Relaxed structures: PbSnSeTe

In PbSnSeTe, every Pb atom was replaced by Mg, Ge, Cd or Hg. Each began in the structure of PbSnSeTe, and the atoms and the lattice relaxed within its symmetry.

HgSnSeTe (P4/mmm), held on the lattice of PbSnSeTe, relaxed in PBE (GPAW):
{"group": "P4/mmm", "cell": {"a": 4.471, "c": 6.315}, "sites": [["Hg", "1a", 0, 0, 0], ["Se", "1b", 0, 0, 0.5], ["Sn", "1d", 0.5, 0.5, 0.5], ["Te", "1c", 0.5, 0.5, 0]]}
